Relaxed structures: TiSnTe4

In TiSnTe4, one Ti atom in 4 was replaced by V, Nb or Sb. All runs used one cell of 24 atoms, in which the atoms and the lattice relaxed.

TiSnTe4 (P3m1), relaxed in PBE+D3(BJ) (VASP):
{"group": "P3m1", "cell": {"a": 3.917, "c": 12.867}, "sites": [["Sn", "1a", 0, 0, 0.1223], ["Te", "1a", 0, 0, 0.7553], ["Te", "1b", "1/3", "2/3", 0.501], ["Te", "1b", "1/3", "2/3", 0.9773], ["Te", "1c", "2/3", "1/3", 0.2655], ["Ti", "1c", "2/3", "1/3", 0.6285]]}

V substituting for Ti in TiSnTe4 (P3m1), 1 in 4, spin-polarized, relaxed in PBE+D3(BJ) (VASP):
{"group": "P3m1", "cell": {"a": 7.836, "c": 12.766}, "sites": [["Sn", "1c", "2/3", "1/3", 0.8783], ["Sn", "3d", 0.1667, 0.3334, 0.8774], ["Te", "1a", 0, 0, 0.7323], ["Te", "1b", "1/3", "2/3", 0.0242], ["Te", "1b", "1/3", "2/3", 0.4992], ["Te", "1c", "2/3", "1/3", 0.2434], ["Te", "3d", 0.1658, 0.3316, 0.2461], ["Te", "3d", 0.3298, 0.1649, 0.4981], ["Te", "3d", 0.3323, 0.1662, 0.0245], ["Te", "3d", 0.5003, 0.0006, 0.7332], ["Ti", "3d", 0.5008, 0.0017, 0.3718], ["V", "1a", 0, 0, 0.3693]]}

Nb substituting for Ti in TiSnTe4 (P3m1), 1 in 4, relaxed in PBE+D3(BJ) (VASP):
{"group": "P3m1", "cell": {"a": 7.785, "c": 13.01}, "sites": [["Nb", "1a", 0, 0, 0.3711], ["Sn", "1c", "2/3", "1/3", 0.8778], ["Sn", "3d", 0.1664, 0.3328, 0.8779], ["Te", "1a", 0, 0, 0.7341], ["Te", "1b", "1/3", "2/3", 0.0219], ["Te", "1b", "1/3", "2/3", 0.4989], ["Te", "1c", "2/3", "1/3", 0.2448], ["Te", "3d", 0.0005, 0.5002, 0.7349], ["Te", "3d", 0.1681, 0.3362, 0.2427], ["Te", "3d", 0.3332, 0.1666, 0.0225], ["Te", "3d", 0.3363, 0.1682, 0.501], ["Ti", "3d", 0.5002, 0.0004, 0.3715]]}

Sb substituting for Ti in TiSnTe4 (P3m1), 1 in 4, relaxed in PBE+D3(BJ) (VASP):
{"group": "P3m1", "cell": {"a": 8.045, "c": 12.528}, "sites": [["Sb", "1a", 0, 0, 0.3786], ["Sn", "1c", "2/3", "1/3", 0.8771], ["Sn", "3d", 0.1662, 0.3325, 0.8769], ["Te", "1a", 0, 0, 0.7322], ["Te", "1b", "1/3", "2/3", 0.024], ["Te", "1b", "1/3", "2/3", 0.4988], ["Te", "1c", "2/3", "1/3", 0.2434], ["Te", "3d", 0.0015, 0.5008, 0.7338], ["Te", "3d", 0.1763, 0.3525, 0.2422], ["Te", "3d", 0.333, 0.1665, 0.0233], ["Te", "3d", 0.359, 0.1795, 0.503], ["Ti", "3d", 0.002, 0.501, 0.3695]]}
